Relaxed structures: Nb4MoCN4

In Nb4MoCN4, one Nb atom in 16 (site 2 of 4) was replaced by V, Hf or Ta. All runs used one cell of 40 atoms, in which the atoms and the lattice relaxed.

Nb4MoCN4 (P3m1), relaxed in r2SCAN:
{"group": "P3m1", "cell": {"a": 2.946, "c": 14.343}, "sites": [["C", "1c", "2/3", "1/3", 0.8069], ["Mo", "1a", 0, 0, 0.9], ["N", "1c", "2/3", "1/3", 0.1985], ["N", "1c", "2/3", "1/3", 0.399], ["N", "1c", "2/3", "1/3", 0.5989], ["N", "1c", "2/3", "1/3", 0.9979], ["Nb", "1a", 0, 0, 0.0985], ["Nb", "1a", 0, 0, 0.2992], ["Nb", "1a", 0, 0, 0.4999], ["Nb", "1a", 0, 0, 0.7012]]}

Nb4MoCN4 (P3m1), relaxed in PBEsol:
{"group": "P3m1", "cell": {"a": 2.928, "c": 14.242}, "sites": [["C", "1b", "1/3", "2/3", 0.1937], ["Mo", "1c", "2/3", "1/3", 0.0999], ["N", "1b", "1/3", "2/3", 0.0021], ["N", "1b", "1/3", "2/3", 0.4009], ["N", "1b", "1/3", "2/3", 0.6008], ["N", "1b", "1/3", "2/3", 0.8013], ["Nb", "1c", "2/3", "1/3", 0.2989], ["Nb", "1c", "2/3", "1/3", 0.5001], ["Nb", "1c", "2/3", "1/3", 0.7008], ["Nb", "1c", "2/3", "1/3", 0.9016]]}

Nb4MoCN4 (P3m1), relaxed in HSE06:
{"group": "P3m1", "cell": {"a": 2.926, "c": 14.262}, "sites": [["C", "1c", "2/3", "1/3", 0.8075], ["Mo", "1a", 0, 0, 0.9003], ["N", "1c", "2/3", "1/3", 0.1983], ["N", "1c", "2/3", "1/3", 0.3988], ["N", "1c", "2/3", "1/3", 0.5989], ["N", "1c", "2/3", "1/3", 0.9976], ["Nb", "1a", 0, 0, 0.0985], ["Nb", "1a", 0, 0, 0.2992], ["Nb", "1a", 0, 0, 0.4998], ["Nb", "1a", 0, 0, 0.701]]}

V substituting for Nb (site 2 of 4) in Nb4MoCN4 (P3m1), 1 in 16, relaxed in r2SCAN:
{"group": "P3m1", "cell": {"a": 5.873, "c": 14.292}, "sites": [["C", "1b", "1/3", "2/3", 0.1938], ["C", "3d", 0.3324, 0.1662, 0.1939], ["Mo", "1a", 0, 0, 0.1005], ["Mo", "3d", 0.5, 0.0001, 0.1004], ["N", "1b", "1/3", "2/3", 0.0022], ["N", "1b", "1/3", "2/3", 0.4016], ["N", "1b", "1/3", "2/3", 0.6002], ["N", "1b", "1/3", "2/3", 0.8009], ["N", "3d", 0.3293, 0.1646, 0.4035], ["N", "3d", 0.3299, 0.1649, 0.5987], ["N", "3d", 0.3326, 0.1663, 0.8005], ["N", "3d", 0.3332, 0.1666, 0.0022], ["Nb", "1a", 0, 0, 0.3017], ["Nb", "1a", 0, 0, 0.698], ["Nb", "1a", 0, 0, 0.9009], ["Nb", "3d", 0, 0.5, 0.6997], ["Nb", "3d", 0.0001, 0.5001, 0.2999], ["Nb", "3d", 0.5, 0, 0.9011], ["Nb", "3d", 0.5006, 0.0013, 0.5001], ["V", "1a", 0, 0, 0.5002]]}

V substituting for Nb (site 2 of 4) in Nb4MoCN4 (P3m1), 1 in 16, relaxed in PBEsol:
{"group": "P3m1", "cell": {"a": 5.837, "c": 14.193}, "sites": [["C", "1b", "1/3", "2/3", 0.1945], ["C", "3d", 0.3323, 0.1661, 0.1945], ["Mo", "1a", 0, 0, 0.1003], ["Mo", "3d", 0.5, 0.0001, 0.1004], ["N", "1b", "1/3", "2/3", 0.0022], ["N", "1b", "1/3", "2/3", 0.4014], ["N", "1b", "1/3", "2/3", 0.6], ["N", "1b", "1/3", "2/3", 0.8006], ["N", "3d", 0.3283, 0.1641, 0.4035], ["N", "3d", 0.3289, 0.1645, 0.5984], ["N", "3d", 0.3326, 0.1663, 0.8003], ["N", "3d", 0.3333, 0.1666, 0.0022], ["Nb", "1a", 0, 0, 0.3016], ["Nb", "1a", 0, 0, 0.6982], ["Nb", "1a", 0, 0, 0.9009], ["Nb", "3d", 0, 0.5, 0.6996], ["Nb", "3d", 0.0001, 0.5, 0.3], ["Nb", "3d", 0.5, 0, 0.9011], ["Nb", "3d", 0.5005, 0.0009, 0.5001], ["V", "1a", 0, 0, 0.5002]]}

V substituting for Nb (site 2 of 4) in Nb4MoCN4 (P3m1), 1 in 16, relaxed in HSE06:
{"group": "P3m1", "cell": {"a": 5.833, "c": 14.21}, "sites": [["C", "1b", "1/3", "2/3", 0.1931], ["C", "3d", 0.3324, 0.1662, 0.1934], ["Mo", "1a", 0, 0, 0.1002], ["Mo", "3d", 0.5, 0, 0.1001], ["N", "1b", "1/3", "2/3", 0.0025], ["N", "1b", "1/3", "2/3", 0.4017], ["N", "1b", "1/3", "2/3", 0.6004], ["N", "1b", "1/3", "2/3", 0.8011], ["N", "3d", 0.3302, 0.1651, 0.4036], ["N", "3d", 0.3307, 0.1654, 0.5989], ["N", "3d", 0.3326, 0.1663, 0.8007], ["N", "3d", 0.3332, 0.1666, 0.0025], ["Nb", "1a", 0, 0, 0.3019], ["Nb", "1a", 0, 0, 0.6979], ["Nb", "1a", 0, 0, 0.9008], ["Nb", "3d", 0, 0.5, 0.3], ["Nb", "3d", 0.5, 0, 0.901], ["Nb", "3d", 0.5, 0.0001, 0.6998], ["Nb", "3d", 0.5008, 0.0015, 0.5002], ["V", "1a", 0, 0, 0.5002]]}

Hf substituting for Nb (site 2 of 4) in Nb4MoCN4 (P3m1), 1 in 16, relaxed in r2SCAN:
{"group": "P3m1", "cell": {"a": 5.903, "c": 14.345}, "sites": [["C", "1b", "1/3", "2/3", 0.1928], ["C", "3d", 0.334, 0.167, 0.1928], ["Hf", "1a", 0, 0, 0.4999], ["Mo", "1a", 0, 0, 0.1], ["Mo", "3d", 0.0001, 0.5001, 0.1], ["N", "1b", "1/3", "2/3", 0.0022], ["N", "1b", "1/3", "2/3", 0.401], ["N", "1b", "1/3", "2/3", 0.6009], ["N", "1b", "1/3", "2/3", 0.8018], ["N", "3d", 0.3332, 0.1666, 0.0022], ["N", "3d", 0.3338, 0.1669, 0.802], ["N", "3d", 0.3343, 0.1671, 0.6029], ["N", "3d", 0.3346, 0.1673, 0.3988], ["Nb", "1a", 0, 0, 0.2981], ["Nb", "1a", 0, 0, 0.7015], ["Nb", "1a", 0, 0, 0.9017], ["Nb", "3d", 0.0001, 0.5, 0.9016], ["Nb", "3d", 0.0011, 0.5006, 0.5001], ["Nb", "3d", 0.5005, 0.0011, 0.7009], ["Nb", "3d", 0.5006, 0.0012, 0.2989]]}

Hf substituting for Nb (site 2 of 4) in Nb4MoCN4 (P3m1), 1 in 16, relaxed in PBEsol:
{"group": "P3m1", "cell": {"a": 5.866, "c": 14.248}, "sites": [["C", "1b", "1/3", "2/3", 0.1933], ["C", "3d", 0.334, 0.167, 0.1933], ["Hf", "1a", 0, 0, 0.4999], ["Mo", "1a", 0, 0, 0.0999], ["Mo", "3d", 0.0001, 0.5001, 0.0999], ["N", "1b", "1/3", "2/3", 0.0021], ["N", "1b", "1/3", "2/3", 0.4009], ["N", "1b", "1/3", "2/3", 0.6007], ["N", "1b", "1/3", "2/3", 0.8016], ["N", "3d", 0.3332, 0.1666, 0.0021], ["N", "3d", 0.3338, 0.1669, 0.8018], ["N", "3d", 0.335, 0.1675, 0.6027], ["N", "3d", 0.3352, 0.1676, 0.3988], ["Nb", "1a", 0, 0, 0.2983], ["Nb", "1a", 0, 0, 0.7015], ["Nb", "1a", 0, 0, 0.9017], ["Nb", "3d", 0.0001, 0.5, 0.9016], ["Nb", "3d", 0.0007, 0.5004, 0.5], ["Nb", "3d", 0.5005, 0.001, 0.7009], ["Nb", "3d", 0.5005, 0.0011, 0.2989]]}

Hf substituting for Nb (site 2 of 4) in Nb4MoCN4 (P3m1), 1 in 16, relaxed in HSE06:
{"group": "P3m1", "cell": {"a": 5.865, "c": 14.269}, "sites": [["C", "1b", "1/3", "2/3", 0.1921], ["C", "3d", 0.3341, 0.1671, 0.1921], ["Hf", "1a", 0, 0, 0.4999], ["Mo", "1a", 0, 0, 0.0997], ["Mo", "3d", 0.0001, 0.5001, 0.0997], ["N", "1b", "1/3", "2/3", 0.0026], ["N", "1b", "1/3", "2/3", 0.401], ["N", "1b", "1/3", "2/3", 0.6011], ["N", "1b", "1/3", "2/3", 0.8022], ["N", "3d", 0.3332, 0.1666, 0.0026], ["N", "3d", 0.3338, 0.1669, 0.8023], ["N", "3d", 0.3348, 0.1674, 0.6034], ["N", "3d", 0.3353, 0.1676, 0.3984], ["Nb", "1a", 0, 0, 0.2981], ["Nb", "1a", 0, 0, 0.7016], ["Nb", "1a", 0, 0, 0.9016], ["Nb", "3d", 0.0001, 0.5001, 0.9015], ["Nb", "3d", 0.001, 0.5005, 0.5001], ["Nb", "3d", 0.5006, 0.0011, 0.701], ["Nb", "3d", 0.5006, 0.0013, 0.299]]}

Ta substituting for Nb (site 2 of 4) in Nb4MoCN4 (P3m1), 1 in 16, relaxed in r2SCAN:
{"group": "P3m1", "cell": {"a": 5.89, "c": 14.346}, "sites": [["C", "1b", "1/3", "2/3", 0.1932], ["C", "3d", 0.3333, 0.1667, 0.193], ["Mo", "1a", 0, 0, 0.0999], ["Mo", "3d", 0, 0.5, 0.1], ["N", "1b", "1/3", "2/3", 0.0022], ["N", "1b", "1/3", "2/3", 0.4009], ["N", "1b", "1/3", "2/3", 0.6012], ["N", "1b", "1/3", "2/3", 0.8014], ["N", "3d", 0.3305, 0.1653, 0.4014], ["N", "3d", 0.3307, 0.1653, 0.6007], ["N", "3d", 0.3334, 0.1667, 0.8015], ["N", "3d", 0.3334, 0.1667, 0.0021], ["Nb", "1a", 0, 0, 0.2985], ["Nb", "1a", 0, 0, 0.7011], ["Nb", "1a", 0, 0, 0.9016], ["Nb", "3d", 0.0001, 0.5, 0.2989], ["Nb", "3d", 0.0001, 0.5, 0.7007], ["Nb", "3d", 0.0009, 0.5005, 0.5002], ["Nb", "3d", 0.5, 0, 0.9015], ["Ta", "1a", 0, 0, 0.5001]]}

Ta substituting for Nb (site 2 of 4) in Nb4MoCN4 (P3m1), 1 in 16, relaxed in PBEsol:
{"group": "P3m1", "cell": {"a": 5.855, "c": 14.247}, "sites": [["C", "1b", "1/3", "2/3", 0.1938], ["C", "3d", 0.3333, 0.1667, 0.1936], ["Mo", "1a", 0, 0, 0.0998], ["Mo", "3d", 0, 0.5, 0.0999], ["N", "1b", "1/3", "2/3", 0.0021], ["N", "1b", "1/3", "2/3", 0.4008], ["N", "1b", "1/3", "2/3", 0.6009], ["N", "1b", "1/3", "2/3", 0.8012], ["N", "3d", 0.3309, 0.1655, 0.4012], ["N", "3d", 0.3311, 0.1656, 0.6006], ["N", "3d", 0.3334, 0.1667, 0.8013], ["N", "3d", 0.3334, 0.1667, 0.0021], ["Nb", "1a", 0, 0, 0.2985], ["Nb", "1a", 0, 0, 0.7011], ["Nb", "1a", 0, 0, 0.9016], ["Nb", "3d", 0, 0.5, 0.7007], ["Nb", "3d", 0.0008, 0.5004, 0.5001], ["Nb", "3d", 0.5, 0, 0.9015], ["Nb", "3d", 0.5, 0, 0.299], ["Ta", "1a", 0, 0, 0.5]]}

Ta substituting for Nb (site 2 of 4) in Nb4MoCN4 (P3m1), 1 in 16, relaxed in HSE06:
{"group": "P3m1", "cell": {"a": 5.851, "c": 14.267}, "sites": [["C", "1b", "1/3", "2/3", 0.1925], ["C", "3d", 0.3334, 0.1667, 0.1924], ["Mo", "1a", 0, 0, 0.0996], ["Mo", "3d", 0, 0.5, 0.0997], ["N", "1b", "1/3", "2/3", 0.0024], ["N", "1b", "1/3", "2/3", 0.4009], ["N", "1b", "1/3", "2/3", 0.6014], ["N", "1b", "1/3", "2/3", 0.8016], ["N", "3d", 0.3311, 0.1656, 0.4012], ["N", "3d", 0.3312, 0.1656, 0.6011], ["N", "3d", 0.3334, 0.1667, 0.8017], ["N", "3d", 0.3334, 0.1667, 0.0024], ["Nb", "1a", 0, 0, 0.2985], ["Nb", "1a", 0, 0, 0.7012], ["Nb", "1a", 0, 0, 0.9016], ["Nb", "3d", 0, 0.5, 0.299], ["Nb", "3d", 0.0001, 0.5, 0.7008], ["Nb", "3d", 0.0009, 0.5005, 0.5003], ["Nb", "3d", 0.5, 0, 0.9015], ["Ta", "1a", 0, 0, 0.5002]]}
